Relaxed structures: Ga3AlN2P2

Superlattices of Ga3AlN2P2 and Ga3AlN2Sb2 were built with (100) interfaces. Each has n planes of P and then n of Sb, and n was varied. Indices refer to the conventional cell of the ordered crystal (Cm). Each stands free: its atoms and lattice relaxed, so the two kinds of layer share one in-plane lattice. The two pure crystals are given unstrained, in the same structure.

Ga3AlN2P2 (Cm), relaxed in PBEsol (VASP):
{"group": "Cm", "cell": {"a": 12.912, "b": 3.501, "c": 6.055, "beta": 117.42}, "sites": [["Al", "2a", 0.2757, 0.5, 0.4853], ["Ga", "2a", 0.23, 0, 0.8599], ["Ga", "2a", 0.4983, 0.5, 0.3547], ["Ga", "2a", 0.4986, 0, 0.8136], ["N", "2a", 0.0513, 0, 0.7148], ["N", "2a", 0.3205, 0, 0.648], ["P", "2a", 0.0749, 0.5, 0.2477], ["P", "2a", 0.3006, 0.5, 0.1261]]}

Ga3AlN2P2 (Cm), relaxed in LDA (CP2K):
{"group": "Cm", "cell": {"a": 12.856, "b": 3.475, "c": 6.02, "beta": 117.43}, "sites": [["Al", "2a", 0.2749, 0.5, 0.4844], ["Ga", "2a", 0.2304, 0, 0.8613], ["Ga", "2a", 0.4984, 0, 0.8129], ["Ga", "2a", 0.4984, 0.5, 0.3537], ["N", "2a", 0.0518, 0, 0.7149], ["N", "2a", 0.32, 0, 0.6478], ["P", "2a", 0.0751, 0.5, 0.2468], ["P", "2a", 0.3011, 0.5, 0.1282]]}

Ga3AlN2SbP (Cm), 1 + 1 superlattice, relaxed in LDA (CP2K):
{"group": "Cm", "cell": {"a": 13.152, "b": 3.391, "c": 6.395, "beta": 107.4}, "sites": [["Al", "2a", 0.3045, 0.5, 0.0885], ["Ga", "2a", 0.0037, 0.5, 0.2078], ["Ga", "2a", 0.1955, 0, 0.5559], ["Ga", "2a", 0.4694, 0.5, 0.6041], ["N", "2a", 0.0431, 0, 0.3787], ["N", "2a", 0.3546, 0, 0.0683], ["P", "2a", 0.2875, 0.5, 0.4584], ["Sb", "2a", 0.0918, 0.5, 0.8882]]}

Ga3AlN2SbP (Pm), 2 + 2 superlattice, relaxed in r2SCAN (VASP):
{"group": "Pm", "cell": {"a": 6.253, "b": 3.307, "c": 14.18, "beta": 101.23}, "sites": [["Al", "1a", 0.3146, 0, 0.7572], ["Al", "1b", 0.6206, 0.5, 0.3622], ["Ga", "1a", 0.4584, 0, 0.1298], ["Ga", "1a", 0.627, 0, 0.5434], ["Ga", "1a", 0.7356, 0, 0.9593], ["Ga", "1b", 0.0518, 0.5, 0.5184], ["Ga", "1b", 0.2713, 0.5, 0.94], ["Ga", "1b", 0.8845, 0.5, 0.7298], ["N", "1a", 0.4414, 0, 0.9814], ["N", "1a", 0.573, 0, 0.4068], ["N", "1b", 0.1994, 0.5, 0.796], ["N", "1b", 0.8019, 0.5, 0.5894], ["P", "1a", 0.2869, 0, 0.592], ["P", "1a", 0.7013, 0, 0.796], ["Sb", "1b", 0.0094, 0.5, 0.0713], ["Sb", "1b", 0.0229, 0.5, 0.3269]]}

Ga3AlN2SbP (Pm), 2 + 2 superlattice, relaxed in LDA (CP2K):
{"group": "Pm", "cell": {"a": 6.203, "b": 3.243, "c": 13.674, "beta": 101.71}, "sites": [["Al", "1a", 0.3177, 0, 0.7582], ["Al", "1b", 0.5774, 0.5, 0.3335], ["Ga", "1a", 0.4604, 0, 0.1469], ["Ga", "1a", 0.6294, 0, 0.5343], ["Ga", "1a", 0.7403, 0, 0.97], ["Ga", "1b", 0.0508, 0.5, 0.5137], ["Ga", "1b", 0.2749, 0.5, 0.9483], ["Ga", "1b", 0.8876, 0.5, 0.7302], ["N", "1a", 0.4482, 0, 0.9946], ["N", "1a", 0.569, 0, 0.3935], ["N", "1b", 0.2021, 0.5, 0.7991], ["N", "1b", 0.8038, 0.5, 0.5855], ["P", "1a", 0.2946, 0, 0.5888], ["P", "1a", 0.7033, 0, 0.8008], ["Sb", "1b", 0.0188, 0.5, 0.3203], ["Sb", "1b", 0.0217, 0.5, 0.0824]]}

Ga3AlN2Sb2 (Cm), unstable to distortion according to a learned potential, relaxed in PBEsol (VASP):
{"group": "Cm", "cell": {"a": 14.712, "b": 3.11, "c": 7.039, "beta": 113.95}, "sites": [["Al", "2a", 0.2028, 0, 0.0428], ["Ga", "2a", 0.0008, 0.5, 0.7646], ["Ga", "2a", 0.022, 0, 0.3862], ["Ga", "2a", 0.3135, 0.5, 0.3886], ["N", "2a", 0.1345, 0.5, 0.9514], ["N", "2a", 0.4559, 0.5, 0.5817], ["Sb", "2a", 0.2176, 0, 0.5995], ["Sb", "2a", 0.4029, 0, 0.0353]]}

Ga3AlN2Sb2 (Cm), unstable to distortion according to a learned potential, relaxed in r2SCAN (VASP):
{"group": "Cm", "cell": {"a": 14.759, "b": 3.117, "c": 7.145, "beta": 114.53}, "sites": [["Al", "2a", 0.2039, 0, 0.0403], ["Ga", "2a", 0.0019, 0.5, 0.7656], ["Ga", "2a", 0.02, 0, 0.3885], ["Ga", "2a", 0.3118, 0.5, 0.3899], ["N", "2a", 0.1363, 0.5, 0.9507], ["N", "2a", 0.4556, 0.5, 0.5833], ["Sb", "2a", 0.216, 0, 0.5943], ["Sb", "2a", 0.4044, 0, 0.0373]]}

Ga3AlN2Sb2 (Cm), unstable to distortion according to a learned potential, relaxed in LDA (CP2K):
{"group": "Cm", "cell": {"a": 14.591, "b": 3.09, "c": 6.999, "beta": 113.93}, "sites": [["Al", "2a", 0.2966, 0.5, 0.9565], ["Ga", "2a", 0.1876, 0, 0.6118], ["Ga", "2a", 0.4782, 0.5, 0.6141], ["Ga", "2a", 0.4993, 0, 0.2338], ["N", "2a", 0.0443, 0, 0.418], ["N", "2a", 0.3643, 0, 0.0493], ["Sb", "2a", 0.0965, 0.5, 0.964], ["Sb", "2a", 0.2832, 0.5, 0.4024]]}
